Monoclinic Cr3PdSi6 from first principles

The starting structure is that of Ni3AuSi6 (R-3m), with Ni replaced by Cr, and Au replaced by Pd.

VASP relaxed the atoms and the lattice in PBE, with PBE PAW potentials (Si, Cr_pv, Pd), a 520 eV cutoff, Gaussian smearing of 0.1 eV and 7×5×7 k-points along the computed cell's own vectors. The spins are collinear and spin–orbit coupling is left out, so no moment has an orbital part. An atom's moment is the part within a sphere round it, so the atoms' moments needn't add up to the cell's. In a test, such moments on V to Ni lay typically 0.2 to 0.4 μB from measured ordered moments. In a test, a search of spin orders like the one below ended with antiparallel spins for three in four known antiferromagnets, and with parallel ones for seven in eight ferromagnets.

Computing times, on virtual CPUs of a shared Intel Xeon server
Method | k-points | Work | Runs | Total CPU time
PBE (VASP) | 7×5×7 | 1 cell of 20 atoms, relaxed | 12 | 19 h
A total includes any relaxation, mostly from another method's geometry, and further runs for band edges, spin states, other properties or references, whose cells and meshes can differ.

A machine-learned potential finds that the relaxed structure, once disturbed, distorts and gains about 76 meV per atom or more. The atoms moved far, or the cell changed much in shape, as it relaxed. So its bonds may not be those of the starting structure. The PBE formation energy is against the pure elements, each relaxed by the same method, and has no fitted corrections. In a test on known compounds, such values lay typically 0.05 eV per atom from measured enthalpies, and over 0.18 in one case of ten. It doesn't show whether the crystal is stable against other compounds.

Net spin moment of the 20-atom cell: PBE gives 0.00 μB
Formation energy: PBE gives −0.075 eV/atom
Volume: PBE gives 14.50 Å³ per atom

In PBE the state given has antiparallel spins that cancel, and no gap or one of under 0.1 eV. Its spins started with sizes of 3 μB on Cr. The cell was doubled to hold this order. The crystal was first relaxed from a start with parallel spins, and two other patterns of signs were then tried at that geometry. The lower lay 12 meV per atom of Cr below the first state, so it was relaxed in its turn and is the one given. The first had no atom with a moment of 0.1 μB or more, with a net moment of 0.07 μB for this cell. An order that wasn't tried may lie lower. The relaxation kept the symmetry of the atoms and their starting spins. Any distortions of under 0.02 Å were then averaged out. The crystal started in the space group R-3m and ended in C2/m. That change may belong to this one state at 0 K, and need not be seen in a sample.

The crystal is monoclinic (C2/m). Its 20-atom cell in fractional coordinates:
a, b, c = 3.688, 5.879, 13.548 Å; α, β, γ = 85.27°, 97.82°, 90°
Si 0.5535 0.1307 0.107
Si 0.4465 0.8693 0.893
Si 0.8465 0.7106 0.693
Si 0.1535 0.2894 0.307
Si 0.8003 0.0779 0.6006
Si 0.1997 0.9221 0.3994
Si 0.0535 0.6307 0.107
Si 0.9465 0.3693 0.893
Si 0.3465 0.2106 0.693
Si 0.6535 0.7894 0.307
Si 0.3003 0.5779 0.6006
Si 0.6997 0.4221 0.3994
Cr 0.75 0.75 0.5
Cr 0.8953 0.0387 0.7905
Cr 0.1047 0.9613 0.2095
Cr 0.25 0.25 0.5
Cr 0.3953 0.5387 0.7905
Cr 0.6047 0.4613 0.2095
Pd 0 0 0
Pd 0.5 0.5 0

Spin moments in μB, in the same order of atoms:
PBE: 0.02 −0.02 0.00 0.00 0.01 −0.01 −0.02 0.02 0.00 0.00 −0.01 0.01 1.62 1.48 −1.48 −1.62 −1.48 1.48 0.00 0.00